Relaxed structures: TaAl5

In TaAl5, every Ta atom was replaced by Ti or Nb. Each began in the structure of TaAl5, and the atoms and the lattice relaxed within its symmetry.

TaAl5 (Cm), relaxed in r2SCAN (our DFT code):
{"group": "Cm", "cell": {"a": 10.318, "b": 2.913, "c": 6.671, "beta": 105.44}, "sites": [["Al", "2a", 0.0542, 0, 0.6126], ["Al", "2a", 0.1636, 0.5, 0.3395], ["Al", "2a", 0.2214, 0.5, 0.9499], ["Al", "2a", 0.3376, 0, 0.672], ["Al", "2a", 0.3902, 0, 0.2799], ["Ta", "2a", 0, 0, 0.0011]]}

TaAl5 (Cm), relaxed in PBEsol (our DFT code):
{"group": "Cm", "cell": {"a": 10.327, "b": 2.917, "c": 6.676, "beta": 105.54}, "sites": [["Al", "2a", 0.0543, 0, 0.6131], ["Al", "2a", 0.1636, 0.5, 0.3385], ["Al", "2a", 0.2207, 0.5, 0.9508], ["Al", "2a", 0.3377, 0, 0.673], ["Al", "2a", 0.391, 0, 0.2791], ["Ta", "2a", 0.4996, 0.5, 0.0007]]}

TaAl5 (Cm), relaxed in GAM (VASP):
{"group": "Cm", "cell": {"a": 10.251, "b": 2.888, "c": 6.616, "beta": 105.75}, "sites": [["Al", "2a", 0.0533, 0, 0.6111], ["Al", "2a", 0.1656, 0.5, 0.343], ["Al", "2a", 0.2218, 0.5, 0.9458], ["Al", "2a", 0.3369, 0, 0.6716], ["Al", "2a", 0.3876, 0, 0.2791], ["Ta", "2a", 0.0018, 0, 0.0044]]}

TaAl5 (Cm), relaxed in r2SCAN+D3(BJ)+SOC (our DFT code):
{"group": "Cm", "cell": {"a": 10.264, "b": 2.895, "c": 6.637, "beta": 105.5}, "sites": [["Al", "2a", 0.0541, 0, 0.6124], ["Al", "2a", 0.164, 0.5, 0.3398], ["Al", "2a", 0.2215, 0.5, 0.9495], ["Al", "2a", 0.3372, 0, 0.6716], ["Al", "2a", 0.3901, 0, 0.2802], ["Ta", "2a", 0.0002, 0, 0.0015]]}

TaAl5 (Cm), relaxed in LDA (SIESTA):
{"group": "Cm", "cell": {"a": 10.245, "b": 2.885, "c": 6.626, "beta": 105.66}, "sites": [["Al", "2a", 0.0541, 0, 0.6131], ["Al", "2a", 0.1639, 0.5, 0.3387], ["Al", "2a", 0.2211, 0.5, 0.9509], ["Al", "2a", 0.3371, 0, 0.6723], ["Al", "2a", 0.3912, 0, 0.2796], ["Ta", "2a", 0.4996, 0.5, 0.0004]]}

TiAl5 (Cm), relaxed in r2SCAN (our DFT code):
{"group": "Cm", "cell": {"a": 10.266, "b": 2.91, "c": 6.622, "beta": 104.26}, "sites": [["Al", "2a", 0.0555, 0, 0.6157], ["Al", "2a", 0.1607, 0.5, 0.3367], ["Al", "2a", 0.2224, 0.5, 0.9498], ["Al", "2a", 0.3398, 0, 0.6739], ["Al", "2a", 0.3878, 0, 0.2763], ["Ti", "2a", 0.0008, 0, 0.0026]]}

TiAl5 (Cm), relaxed in PBEsol (our DFT code):
{"group": "Cm", "cell": {"a": 10.271, "b": 2.92, "c": 6.615, "beta": 104.22}, "sites": [["Al", "2a", 0.0561, 0, 0.6163], ["Al", "2a", 0.1603, 0.5, 0.3358], ["Al", "2a", 0.2215, 0.5, 0.9501], ["Al", "2a", 0.3408, 0, 0.6754], ["Al", "2a", 0.388, 0, 0.2751], ["Ti", "2a", 0.0003, 0, 0.0023]]}

TiAl5 (Cm), relaxed in GAM (VASP):
{"group": "Cm", "cell": {"a": 10.2, "b": 2.865, "c": 6.586, "beta": 105.06}, "sites": [["Al", "2a", 0.0543, 0, 0.6143], ["Al", "2a", 0.1633, 0.5, 0.3387], ["Al", "2a", 0.2223, 0.5, 0.9477], ["Al", "2a", 0.3374, 0, 0.6728], ["Al", "2a", 0.3877, 0, 0.2769], ["Ti", "2a", 0.0019, 0, 0.0047]]}

TiAl5 (Cm), relaxed in r2SCAN+D3(BJ)+SOC (our DFT code):
{"group": "Cm", "cell": {"a": 10.207, "b": 2.889, "c": 6.587, "beta": 104.32}, "sites": [["Al", "2a", 0.0553, 0, 0.6154], ["Al", "2a", 0.1611, 0.5, 0.337], ["Al", "2a", 0.2224, 0.5, 0.9496], ["Al", "2a", 0.3394, 0, 0.6737], ["Al", "2a", 0.3879, 0, 0.2766], ["Ti", "2a", 0.0009, 0, 0.0027]]}

TiAl5 (Cm), relaxed in LDA (SIESTA):
{"group": "Cm", "cell": {"a": 10.18, "b": 2.887, "c": 6.56, "beta": 104.25}, "sites": [["Al", "2a", 0.0561, 0, 0.6164], ["Al", "2a", 0.1602, 0.5, 0.3357], ["Al", "2a", 0.2217, 0.5, 0.9502], ["Al", "2a", 0.3405, 0, 0.675], ["Al", "2a", 0.3881, 0, 0.2756], ["Ti", "2a", 0.0003, 0, 0.0021]]}

NbAl5 (Cm), relaxed in PBEsol (our DFT code):
{"group": "Cm", "cell": {"a": 10.285, "b": 2.953, "c": 6.614, "beta": 104.42}, "sites": [["Al", "2a", 0.056, 0, 0.6134], ["Al", "2a", 0.1621, 0.5, 0.3385], ["Al", "2a", 0.2209, 0.5, 0.9498], ["Al", "2a", 0.34, 0, 0.6733], ["Al", "2a", 0.3883, 0, 0.2786], ["Nb", "2a", 0.4996, 0.5, 0.0014]]}

NbAl5 (Cm), relaxed in GAM (VASP):
{"group": "Cm", "cell": {"a": 10.247, "b": 2.898, "c": 6.609, "beta": 105.58}, "sites": [["Al", "2a", 0.0534, 0, 0.6116], ["Al", "2a", 0.1654, 0.5, 0.3429], ["Al", "2a", 0.2221, 0.5, 0.9459], ["Al", "2a", 0.3369, 0, 0.6712], ["Al", "2a", 0.3875, 0, 0.2791], ["Nb", "2a", 0.0017, 0, 0.0042]]}

NbAl5 (Cm), relaxed in r2SCAN+D3(BJ)+SOC (our DFT code):
{"group": "Cm", "cell": {"a": 10.234, "b": 2.929, "c": 6.585, "beta": 104.51}, "sites": [["Al", "2a", 0.0553, 0, 0.6125], ["Al", "2a", 0.1629, 0.5, 0.3402], ["Al", "2a", 0.2219, 0.5, 0.9486], ["Al", "2a", 0.3389, 0, 0.6714], ["Al", "2a", 0.3878, 0, 0.2801], ["Nb", "2a", 0.0001, 0, 0.0021]]}

NbAl5 (Cm), relaxed in LDA (SIESTA):
{"group": "Cm", "cell": {"a": 10.207, "b": 2.927, "c": 6.567, "beta": 104.49}, "sites": [["Al", "2a", 0.056, 0, 0.613], ["Al", "2a", 0.1624, 0.5, 0.3392], ["Al", "2a", 0.2215, 0.5, 0.9498], ["Al", "2a", 0.3395, 0, 0.6722], ["Al", "2a", 0.3881, 0, 0.2795], ["Nb", "2a", 0.4996, 0.5, 0.0012]]}
